Trigonal SrCa2Ni9 from first principles

SrCa2Ni9 was derived from CaNi3 (R-3m) by replacing 33.3% of the Ca by Sr in an ordered pattern.

r2SCAN: meta-GGA DFT (VASP), gave the structure
PBEsol: plane-wave DFT (VASP), relaxed for itself
SevenNet-l3i5: machine-learned potential, relaxed for itself
SOGGA11: plane-wave DFT (VASP), at the r2SCAN geometry

Computing times, on virtual CPUs of a shared Intel Xeon server
Method | k-points | One run
r2SCAN (VASP) | 7×7×7 | not given
r2SCAN (GPAW) | 7×7×7 | 68 min on 8 CPUs
PBEsol (VASP) | 7×7×7 | not given
SOGGA11 (VASP) | 7×7×7 | not given
SevenNet-l3i5 | n/a | 1 s on 1 CPU
PBEsol+DMFT (w2dynamics) | 8×8×8 | not given
One run is the wall time to compute the 12-atom cell from scratch, at fixed geometry with those k-points, plus any analysis of its bands, orbitals and charges, which differs between methods. DMFT's k-points and times are for primitive cells, which can have fewer atoms, and one run covers its bands and all the iterations of its loop.

r2SCAN tends to overstate a metal's moments. SOGGA11 is a GGA of the Minnesota family, which keeps the gradient expansion to second order and was otherwise fitted to molecules. The density of states is a broadened average over interpolated bands, and can be 20% or more from the value at the Fermi level itself. The spins were started parallel, and another order may lie lower. The k-mesh alone can make changes of about 3% in the density of states, so its trend here is hardly resolved.

Property | r2SCAN | PBEsol | SevenNet-l3i5 | SOGGA11
Formation energy (eV/atom) | −0.068 | −0.102 | −0.140 | n/a
Spin moment per atom (μB) | 0.24 | 0.19 | n/a | 0.18
Volume per atom (Å³) | 14.58 | 14.25 | 14.87 | n/a
Bulk modulus (GPa) | n/a | n/a | 102 | n/a
Density of states within 0.4 eV of E_F (states/eV per atom) | 0.88 | 1.14 | n/a | 1.23

It has no band gap in r2SCAN, and the states at the Fermi level are mainly Ni d. Dynamical mean-field theory (PBEsol+DMFT in w2dynamics; U = 8.5 eV and J = 0.93 eV on Ni d) describes the paramagnet at 600 K. Such results depend on U and J. The paramagnet is a Fermi liquid. It has a mass enhancement of 2.0 and no large unscreened d moment.

At 0 K, SevenNet-l3i5 finds no imaginary vibration in a supercell of 48 atoms.

Trigonal, R-3m (No. 166, hexagonal axes), with a = 5.021 Å, c = 24.041 Å
Sr 3a (0, 0, 0)
Ca 6c (0, 0, 0.1410)
Ni 3b (0, 0, 1/2), 6c (0, 0, 0.3319), 18h (0.0031, 0.5015, 0.0812)